Relaxed structures: Os

In pure Os, every Os atom was replaced by Ti, Ru or Re. Each began in the structure of Os, and the atoms and the lattice relaxed within its symmetry.

Os (P63/mmc), relaxed in PBEsol (GPAW):
{"group": "P6_3/mmc", "cell": {"a": 2.724, "c": 4.305}, "sites": [["Os", "2c", "1/3", "2/3", 0.25]]}

Os (P63/mmc), relaxed in PBE+rVV10L (VASP):
{"group": "P6_3/mmc", "cell": {"a": 2.748, "c": 4.34}, "sites": [["Os", "2c", "1/3", "2/3", 0.25]]}

Os (P63/mmc), relaxed in rev-vdW-DF2 (CP2K):
{"group": "P6_3/mmc", "cell": {"a": 2.739, "c": 4.325}, "sites": [["Os", "2c", "1/3", "2/3", 0.25]]}

Ti (P63/mmc), relaxed in rev-vdW-DF2 (CP2K):
{"group": "P6_3/mmc", "cell": {"a": 2.918, "c": 4.639}, "sites": [["Ti", "2c", "1/3", "2/3", 0.25]]}

Re (P63/mmc), relaxed in PBE+rVV10L (VASP):
{"group": "P6_3/mmc", "cell": {"a": 2.77, "c": 4.474}, "sites": [["Re", "2c", "1/3", "2/3", 0.25]]}

Re (P63/mmc), relaxed in rev-vdW-DF2 (CP2K):
{"group": "P6_3/mmc", "cell": {"a": 2.762, "c": 4.462}, "sites": [["Re", "2c", "1/3", "2/3", 0.25]]}
